Relaxed structures: MnCoPtNi

In MnCoPtNi, every Co atom was replaced by Fe or Pd. Each began in the structure of MnCoPtNi, and the atoms and the lattice relaxed within its symmetry.

MnCoPtNi (Pmmm), spin-polarized, relaxed in PBEsol (Quantum ESPRESSO):
{"group": "Pmmm", "cell": {"a": 3.597, "b": 3.615, "c": 3.667}, "sites": [["Co", "1f", 0.5, 0.5, 0], ["Mn", "1a", 0, 0, 0], ["Ni", "1d", 0.5, 0, 0.5], ["Pt", "1g", 0, 0.5, 0.5]]}

MnCoPtNi (Pmmm), spin-polarized, relaxed in AM05 (VASP):
{"group": "Pmmm", "cell": {"a": 3.573, "b": 3.605, "c": 3.661}, "sites": [["Co", "1f", 0.5, 0.5, 0], ["Mn", "1a", 0, 0, 0], ["Ni", "1d", 0.5, 0, 0.5], ["Pt", "1g", 0, 0.5, 0.5]]}

MnCoPtNi (Pmmm), spin-polarized, relaxed in TPSS (VASP):
{"group": "Pmmm", "cell": {"a": 3.642, "b": 3.644, "c": 3.704}, "sites": [["Co", "1f", 0.5, 0.5, 0], ["Mn", "1a", 0, 0, 0], ["Ni", "1g", 0, 0.5, 0.5], ["Pt", "1d", 0.5, 0, 0.5]]}

MnFePtNi (Pmmm), spin-polarized, relaxed in PBEsol (Quantum ESPRESSO) (doubtful):
{"group": "Pmmm", "cell": {"a": 3.639, "b": 3.659, "c": 3.663}, "sites": [["Fe", "1f", 0.5, 0.5, 0], ["Mn", "1a", 0, 0, 0], ["Ni", "1g", 0, 0.5, 0.5], ["Pt", "1d", 0.5, 0, 0.5]]}

MnFePtNi (Pmmm), spin-polarized, relaxed in AM05 (VASP):
{"group": "Pmmm", "cell": {"a": 3.62, "b": 3.623, "c": 3.668}, "sites": [["Fe", "1f", 0.5, 0.5, 0], ["Mn", "1a", 0, 0, 0], ["Ni", "1g", 0, 0.5, 0.5], ["Pt", "1d", 0.5, 0, 0.5]]}

MnPdPtNi (Pmmm), spin-polarized, relaxed in AM05 (VASP):
{"group": "Pmmm", "cell": {"a": 3.653, "b": 3.785, "c": 3.806}, "sites": [["Mn", "1a", 0, 0, 0], ["Ni", "1g", 0, 0.5, 0.5], ["Pd", "1d", 0.5, 0, 0.5], ["Pt", "1f", 0.5, 0.5, 0]]}

MnPdPtNi (Pmmm), spin-polarized, relaxed in TPSS (VASP):
{"group": "Pmmm", "cell": {"a": 3.671, "b": 3.832, "c": 3.855}, "sites": [["Mn", "1a", 0, 0, 0], ["Ni", "1g", 0, 0.5, 0.5], ["Pd", "1d", 0.5, 0, 0.5], ["Pt", "1f", 0.5, 0.5, 0]]}

MnPdPtNi (Pmmm), held on the lattice of MnCoPtNi, spin-polarized, relaxed in PBEsol (Quantum ESPRESSO):
{"group": "Pmmm", "cell": {"a": 3.597, "b": 3.615, "c": 3.667}, "sites": [["Mn", "1a", 0, 0, 0], ["Ni", "1d", 0.5, 0, 0.5], ["Pd", "1f", 0.5, 0.5, 0], ["Pt", "1g", 0, 0.5, 0.5]]}

MnPdPtNi (Pmmm), held on the lattice of MnCoPtNi, spin-polarized, relaxed in AM05 (VASP):
{"group": "Pmmm", "cell": {"a": 3.574, "b": 3.606, "c": 3.662}, "sites": [["Mn", "1a", 0, 0, 0], ["Ni", "1d", 0.5, 0, 0.5], ["Pd", "1f", 0.5, 0.5, 0], ["Pt", "1g", 0, 0.5, 0.5]]}
